Relaxed structures: In3Al3Sb2As4

Biaxial strain was applied to In3Al3Sb2As4 in the (11-20) plane. Positive strain is tensile. Indices refer to the conventional cell of the ordered crystal (P3m1). The atoms and the rest of the lattice relaxed, so that the only stress is the imposed one.

In3Al3Sb2As4 (P3m1), relaxed in SG4 (VASP):
{"group": "P3m1", "cell": {"a": 4.271, "c": 20.85}, "sites": [["Al", "1b", "1/3", "2/3", 0.281], ["Al", "1c", "2/3", "1/3", 0.453], ["Al", "1c", "2/3", "1/3", 0.9615], ["As", "1a", 0, 0, 0.9939], ["As", "1b", "1/3", "2/3", 0.1638], ["As", "1b", "1/3", "2/3", 0.6754], ["As", "1c", "2/3", "1/3", 0.8442], ["In", "1a", 0, 0, 0.1207], ["In", "1a", 0, 0, 0.6323], ["In", "1b", "1/3", "2/3", 0.8014], ["Sb", "1a", 0, 0, 0.4974], ["Sb", "1c", "2/3", "1/3", 0.3256]]}

In3Al3Sb2As4 (P3m1), -1% biaxial strain in the (11-20) plane, relaxed in HSE06 (our DFT code):
{"group": "Cm", "cell": {"a": 7.346, "b": 4.312, "c": 20.756, "beta": 90.0}, "sites": [["Al", "2a", 0.1658, 0.5, 0.4532], ["Al", "2a", 0.1668, 0.5, 0.9613], ["Al", "2a", 0.3328, 0, 0.2816], ["As", "2a", 0.0012, 0, 0.9942], ["As", "2a", 0.1669, 0.5, 0.8437], ["As", "2a", 0.3338, 0, 0.6749], ["As", "2a", 0.3343, 0, 0.1641], ["In", "2a", 0.3316, 0, 0.8012], ["In", "2a", 0.4986, 0.5, 0.6321], ["In", "2a", 0.499, 0.5, 0.1213], ["Sb", "2a", 0.001, 0, 0.4969], ["Sb", "2a", 0.168, 0.5, 0.3256]]}

In3Al3Sb2As4 (P3m1), -1% biaxial strain in the (11-20) plane, relaxed in PBEsol (our DFT code):
{"group": "Cm", "cell": {"a": 7.331, "b": 4.306, "c": 20.66, "beta": 90.0}, "sites": [["Al", "2a", 0.1658, 0.5, 0.4534], ["Al", "2a", 0.1667, 0.5, 0.9617], ["Al", "2a", 0.3329, 0, 0.2815], ["As", "2a", 0.0012, 0, 0.9937], ["As", "2a", 0.1668, 0.5, 0.8438], ["As", "2a", 0.3338, 0, 0.675], ["As", "2a", 0.3345, 0, 0.1637], ["In", "2a", 0.3314, 0, 0.8014], ["In", "2a", 0.4984, 0.5, 0.6324], ["In", "2a", 0.4991, 0.5, 0.1209], ["Sb", "2a", 0.0011, 0, 0.4971], ["Sb", "2a", 0.1682, 0.5, 0.3255]]}

In3Al3Sb2As4 (P3m1), -1% biaxial strain in the (11-20) plane, relaxed in r2SCAN (our DFT code):
{"group": "Cm", "cell": {"a": 7.351, "b": 4.316, "c": 20.743, "beta": 90.0}, "sites": [["Al", "2a", 0.1659, 0.5, 0.4532], ["Al", "2a", 0.1669, 0.5, 0.9614], ["Al", "2a", 0.3329, 0, 0.2814], ["As", "2a", 0.0012, 0, 0.9939], ["As", "2a", 0.1668, 0.5, 0.844], ["As", "2a", 0.3338, 0, 0.6751], ["As", "2a", 0.3343, 0, 0.164], ["In", "2a", 0.3315, 0, 0.8014], ["In", "2a", 0.4986, 0.5, 0.6323], ["In", "2a", 0.499, 0.5, 0.1211], ["Sb", "2a", 0.0011, 0, 0.4969], ["Sb", "2a", 0.1681, 0.5, 0.3255]]}

In3Al3Sb2As4 (P3m1), -2% biaxial strain in the (11-20) plane, relaxed in HSE06 (our DFT code):
{"group": "Cm", "cell": {"a": 7.272, "b": 4.343, "c": 20.546, "beta": 90.0}, "sites": [["Al", "2a", 0.1651, 0.5, 0.4534], ["Al", "2a", 0.1669, 0.5, 0.9616], ["Al", "2a", 0.3324, 0, 0.2818], ["As", "2a", 0.0025, 0, 0.9938], ["As", "2a", 0.1671, 0.5, 0.8435], ["As", "2a", 0.3342, 0, 0.6747], ["As", "2a", 0.3355, 0, 0.1638], ["In", "2a", 0.3295, 0, 0.8015], ["In", "2a", 0.4968, 0.5, 0.6323], ["In", "2a", 0.4981, 0.5, 0.1214], ["Sb", "2a", 0.0023, 0, 0.4967], ["Sb", "2a", 0.1696, 0.5, 0.3254]]}

In3Al3Sb2As4 (P3m1), -2% biaxial strain in the (11-20) plane, relaxed in PBEsol (our DFT code):
{"group": "Cm", "cell": {"a": 7.257, "b": 4.339, "c": 20.451, "beta": 90.0}, "sites": [["Al", "2a", 0.1648, 0.5, 0.4536], ["Al", "2a", 0.1667, 0.5, 0.9621], ["Al", "2a", 0.3323, 0, 0.2817], ["As", "2a", 0.0027, 0, 0.9932], ["As", "2a", 0.167, 0.5, 0.8436], ["As", "2a", 0.3343, 0, 0.6748], ["As", "2a", 0.3358, 0, 0.1633], ["In", "2a", 0.3293, 0, 0.8018], ["In", "2a", 0.4967, 0.5, 0.6327], ["In", "2a", 0.4981, 0.5, 0.121], ["Sb", "2a", 0.0024, 0, 0.4969], ["Sb", "2a", 0.1699, 0.5, 0.3252]]}

In3Al3Sb2As4 (P3m1), -2% biaxial strain in the (11-20) plane, relaxed in r2SCAN (our DFT code):
{"group": "Cm", "cell": {"a": 7.277, "b": 4.347, "c": 20.533, "beta": 90.0}, "sites": [["Al", "2a", 0.1653, 0.5, 0.4535], ["Al", "2a", 0.1668, 0.5, 0.9617], ["Al", "2a", 0.3324, 0, 0.2816], ["As", "2a", 0.0024, 0, 0.9935], ["As", "2a", 0.1669, 0.5, 0.8438], ["As", "2a", 0.3343, 0, 0.6749], ["As", "2a", 0.3355, 0, 0.1637], ["In", "2a", 0.3293, 0, 0.8017], ["In", "2a", 0.4968, 0.5, 0.6325], ["In", "2a", 0.4981, 0.5, 0.1212], ["Sb", "2a", 0.0025, 0, 0.4967], ["Sb", "2a", 0.1696, 0.5, 0.3253]]}

In3Al3Sb2As4 (P3m1), -3% biaxial strain in the (11-20) plane, relaxed in HSE06 (our DFT code):
{"group": "Cm", "cell": {"a": 7.198, "b": 4.376, "c": 20.337, "beta": 90.0}, "sites": [["Al", "2a", 0.1643, 0.5, 0.4537], ["Al", "2a", 0.1671, 0.5, 0.962], ["Al", "2a", 0.332, 0, 0.282], ["As", "2a", 0.0042, 0, 0.9934], ["As", "2a", 0.1669, 0.5, 0.8433], ["As", "2a", 0.3347, 0, 0.6745], ["As", "2a", 0.3368, 0, 0.1634], ["In", "2a", 0.3269, 0, 0.8018], ["In", "2a", 0.4948, 0.5, 0.6326], ["In", "2a", 0.497, 0.5, 0.1216], ["Sb", "2a", 0.0038, 0, 0.4965], ["Sb", "2a", 0.1715, 0.5, 0.3251]]}

In3Al3Sb2As4 (P3m1), -3% biaxial strain in the (11-20) plane, relaxed in PBEsol (our DFT code):
{"group": "Cm", "cell": {"a": 7.182, "b": 4.375, "c": 20.243, "beta": 90.0}, "sites": [["Al", "2a", 0.1643, 0.5, 0.4539], ["Al", "2a", 0.1672, 0.5, 0.9625], ["Al", "2a", 0.3325, 0, 0.2819], ["As", "2a", 0.005, 0, 0.9926], ["As", "2a", 0.166, 0.5, 0.8434], ["As", "2a", 0.3342, 0, 0.6746], ["As", "2a", 0.3372, 0, 0.1629], ["In", "2a", 0.3256, 0, 0.8022], ["In", "2a", 0.494, 0.5, 0.6331], ["In", "2a", 0.497, 0.5, 0.1212], ["Sb", "2a", 0.0043, 0, 0.4967], ["Sb", "2a", 0.1726, 0.5, 0.3249]]}

In3Al3Sb2As4 (P3m1), -3% biaxial strain in the (11-20) plane, relaxed in r2SCAN (our DFT code):
{"group": "Cm", "cell": {"a": 7.202, "b": 4.381, "c": 20.324, "beta": 90.0}, "sites": [["Al", "2a", 0.1647, 0.5, 0.4538], ["Al", "2a", 0.1673, 0.5, 0.9621], ["Al", "2a", 0.3321, 0, 0.2818], ["As", "2a", 0.0044, 0, 0.9931], ["As", "2a", 0.1664, 0.5, 0.8435], ["As", "2a", 0.3346, 0, 0.6746], ["As", "2a", 0.3367, 0, 0.1634], ["In", "2a", 0.3263, 0, 0.802], ["In", "2a", 0.4947, 0.5, 0.6329], ["In", "2a", 0.4967, 0.5, 0.1214], ["Sb", "2a", 0.0042, 0, 0.4965], ["Sb", "2a", 0.1717, 0.5, 0.325]]}

In3Al3Sb2As4 (P3m1), -3% biaxial strain in the (11-20) plane, relaxed in SG4 (VASP):
{"group": "Cm", "cell": {"a": 7.176, "b": 4.377, "c": 20.224, "beta": 90.0}, "sites": [["Al", "2a", 0.1641, 0.5, 0.4538], ["Al", "2a", 0.1677, 0.5, 0.9628], ["Al", "2a", 0.3328, 0, 0.2816], ["As", "2a", 0.0059, 0, 0.9923], ["As", "2a", 0.1655, 0.5, 0.8436], ["As", "2a", 0.334, 0, 0.6748], ["As", "2a", 0.3374, 0, 0.1626], ["In", "2a", 0.3246, 0, 0.8026], ["In", "2a", 0.4934, 0.5, 0.6333], ["In", "2a", 0.4968, 0.5, 0.121], ["Sb", "2a", 0.0045, 0, 0.4968], ["Sb", "2a", 0.1733, 0.5, 0.3247]]}

In3Al3Sb2As4 (P3m1), -3% biaxial strain in the (11-20) plane, other dimensions held, relaxed in HSE06 (our DFT code):
{"group": "Cm", "cell": {"a": 7.198, "b": 4.284, "c": 20.337, "beta": 90.0}, "sites": [["Al", "2a", 0.1653, 0.5, 0.4534], ["Al", "2a", 0.167, 0.5, 0.962], ["Al", "2a", 0.3327, 0, 0.2817], ["As", "2a", 0.0028, 0, 0.9935], ["As", "2a", 0.1666, 0.5, 0.8438], ["As", "2a", 0.3341, 0, 0.6748], ["As", "2a", 0.3355, 0, 0.1636], ["In", "2a", 0.3292, 0, 0.8016], ["In", "2a", 0.4968, 0.5, 0.6323], ["In", "2a", 0.4982, 0.5, 0.1211], ["Sb", "2a", 0.0024, 0, 0.4968], ["Sb", "2a", 0.1697, 0.5, 0.3255]]}

In3Al3Sb2As4 (P3m1), -3% biaxial strain in the (11-20) plane, other dimensions held, relaxed in PBEsol (our DFT code):
{"group": "Cm", "cell": {"a": 7.182, "b": 4.275, "c": 20.243, "beta": 90.0}, "sites": [["Al", "2a", 0.1651, 0.5, 0.4536], ["Al", "2a", 0.1671, 0.5, 0.9625], ["Al", "2a", 0.3329, 0, 0.2815], ["As", "2a", 0.0032, 0, 0.9928], ["As", "2a", 0.1662, 0.5, 0.8439], ["As", "2a", 0.334, 0, 0.675], ["As", "2a", 0.3356, 0, 0.1631], ["In", "2a", 0.3287, 0, 0.8019], ["In", "2a", 0.4966, 0.5, 0.6327], ["In", "2a", 0.4982, 0.5, 0.1207], ["Sb", "2a", 0.0024, 0, 0.4971], ["Sb", "2a", 0.1701, 0.5, 0.3253]]}

In3Al3Sb2As4 (P3m1), -3% biaxial strain in the (11-20) plane, other dimensions held, relaxed in r2SCAN (our DFT code):
{"group": "Cm", "cell": {"a": 7.202, "b": 4.287, "c": 20.324, "beta": 90.0}, "sites": [["Al", "2a", 0.1655, 0.5, 0.4535], ["Al", "2a", 0.1671, 0.5, 0.9621], ["Al", "2a", 0.3327, 0, 0.2815], ["As", "2a", 0.0028, 0, 0.9932], ["As", "2a", 0.1663, 0.5, 0.844], ["As", "2a", 0.3341, 0, 0.675], ["As", "2a", 0.3353, 0, 0.1636], ["In", "2a", 0.3289, 0, 0.8017], ["In", "2a", 0.4967, 0.5, 0.6325], ["In", "2a", 0.498, 0.5, 0.1209], ["Sb", "2a", 0.0026, 0, 0.4968], ["Sb", "2a", 0.1698, 0.5, 0.3253]]}
